Relaxed structures: V5Mo

In V5Mo, a fraction x of the V atoms was replaced by Ti. Every composition used one cell of 6 atoms with 5 of these sites, and the atoms and the lattice relaxed.

V5Mo (Cmmm), relaxed in r2SCAN:
{"group": "Cmmm", "cell": {"a": 4.24, "b": 12.797, "c": 3.013}, "sites": [["Mo", "2c", 0, 0.5, 0.5], ["V", "2a", 0, 0, 0], ["V", "4i", 0, 0.3326, 0], ["V", "4j", 0, 0.1722, 0.5]]}

V5Mo (Cmmm), relaxed in HSE06:
{"group": "Cmmm", "cell": {"a": 4.189, "b": 12.811, "c": 3.0}, "sites": [["Mo", "2c", 0, 0.5, 0.5], ["V", "2a", 0, 0, 0], ["V", "4i", 0, 0.3324, 0], ["V", "4j", 0, 0.1744, 0.5]]}

V5Mo (Cmmm), relaxed in HISS (doubtful: it relaxed to a cell whose proportions differ from the given one's by over 8%):
{"group": "Cmmm", "cell": {"a": 3.92, "b": 13.356, "c": 3.063}, "sites": [["Mo", "2c", 0, 0.5, 0.5], ["V", "2a", 0, 0, 0], ["V", "4i", 0, 0.3349, 0], ["V", "4j", 0, 0.174, 0.5]]}

TiV4Mo (Cmmm), relaxed in PBEsol:
{"group": "Cmmm", "cell": {"a": 4.262, "b": 12.866, "c": 3.028}, "sites": [["Mo", "2c", 0, 0.5, 0.5], ["Ti", "2a", 0, 0, 0], ["V", "4i", 0, 0.3338, 0], ["V", "4j", 0, 0.1792, 0.5]]}

TiV4Mo (Cmmm), relaxed in HSE06:
{"group": "Cmmm", "cell": {"a": 4.278, "b": 12.899, "c": 3.048}, "sites": [["Mo", "2c", 0, 0.5, 0.5], ["Ti", "2a", 0, 0, 0], ["V", "4i", 0, 0.3349, 0], ["V", "4j", 0, 0.1833, 0.5]]}

TiV4Mo (Cmmm), relaxed in HISS:
{"group": "Cmmm", "cell": {"a": 4.299, "b": 12.775, "c": 3.045}, "sites": [["Mo", "2c", 0, 0.5, 0.5], ["Ti", "2a", 0, 0, 0], ["V", "4i", 0, 0.3353, 0], ["V", "4j", 0, 0.1852, 0.5]]}

Ti3V2Mo (Cmmm), not the ground state, relaxed in PBEsol (doubtful):
{"group": "Cmmm", "cell": {"a": 4.317, "b": 13.308, "c": 3.113}, "sites": [["Mo", "2c", 0, 0.5, 0.5], ["Ti", "2a", 0, 0, 0], ["Ti", "4i", 0, 0.3377, 0], ["V", "4j", 0, 0.1788, 0.5]]}

Ti3V2Mo (Cmmm), not the ground state, relaxed in HSE06 (doubtful):
{"group": "Cmmm", "cell": {"a": 4.173, "b": 13.65, "c": 3.232}, "sites": [["Mo", "2c", 0, 0.5, 0.5], ["Ti", "2a", 0, 0, 0], ["Ti", "4i", 0, 0.3419, 0], ["V", "4j", 0, 0.1893, 0.5]]}

Ti3V2Mo (Cmmm), not the ground state, relaxed in HISS (doubtful):
{"group": "Cmmm", "cell": {"a": 4.13, "b": 13.627, "c": 3.253}, "sites": [["Mo", "2c", 0, 0.5, 0.5], ["Ti", "2a", 0, 0, 0], ["Ti", "4i", 0, 0.3423, 0], ["V", "4j", 0, 0.1901, 0.5]]}

Ti4VMo (Amm2), unstable to distortion according to a learned potential, relaxed in PBEsol:
{"group": "Amm2", "cell": {"a": 3.115, "b": 4.476, "c": 13.378}, "sites": [["Mo", "2b", 0.5, 0, 0.5001], ["Ti", "2a", 0, 0, 0.3463], ["Ti", "2a", 0, 0, 0.6577], ["Ti", "2a", 0, 0, 0.9952], ["Ti", "2b", 0.5, 0, 0.1758], ["V", "2b", 0.5, 0, 0.8249]]}

Ti4VMo (Amm2), unstable to distortion according to a learned potential, relaxed in HSE06:
{"group": "Amm2", "cell": {"a": 3.08, "b": 4.504, "c": 13.946}, "sites": [["Mo", "2b", 0.5, 0, 0.4995], ["Ti", "2a", 0, 0, 0.3542], ["Ti", "2a", 0, 0, 0.6472], ["Ti", "2a", 0, 0, 0.9979], ["Ti", "2b", 0.5, 0, 0.1837], ["V", "2b", 0.5, 0, 0.8175]]}

Ti4VMo (Amm2), unstable to distortion according to a learned potential, relaxed in HISS:
{"group": "Amm2", "cell": {"a": 3.073, "b": 4.534, "c": 13.91}, "sites": [["Mo", "2b", 0.5, 0, 0.4998], ["Ti", "2a", 0, 0, 0.3545], ["Ti", "2a", 0, 0, 0.6458], ["Ti", "2a", 0, 0, 0.9981], ["Ti", "2b", 0.5, 0, 0.1826], ["V", "2b", 0.5, 0, 0.8192]]}

Ti5Mo (Cmmm), relaxed in r2SCAN:
{"group": "Cmmm", "cell": {"a": 4.571, "b": 14.068, "c": 3.155}, "sites": [["Mo", "2c", 0, 0.5, 0.5], ["Ti", "2a", 0, 0, 0], ["Ti", "4i", 0, 0.3561, 0], ["Ti", "4j", 0, 0.1798, 0.5]]}

Ti5Mo (Cmmm), relaxed in HSE06:
{"group": "Cmmm", "cell": {"a": 4.556, "b": 14.065, "c": 3.157}, "sites": [["Mo", "2c", 0, 0.5, 0.5], ["Ti", "2a", 0, 0, 0], ["Ti", "4i", 0, 0.3578, 0], ["Ti", "4j", 0, 0.1811, 0.5]]}

Ti5Mo (Cmmm), relaxed in HISS:
{"group": "Cmmm", "cell": {"a": 4.56, "b": 14.004, "c": 3.157}, "sites": [["Mo", "2c", 0, 0.5, 0.5], ["Ti", "2a", 0, 0, 0], ["Ti", "4i", 0, 0.3581, 0], ["Ti", "4j", 0, 0.1809, 0.5]]}
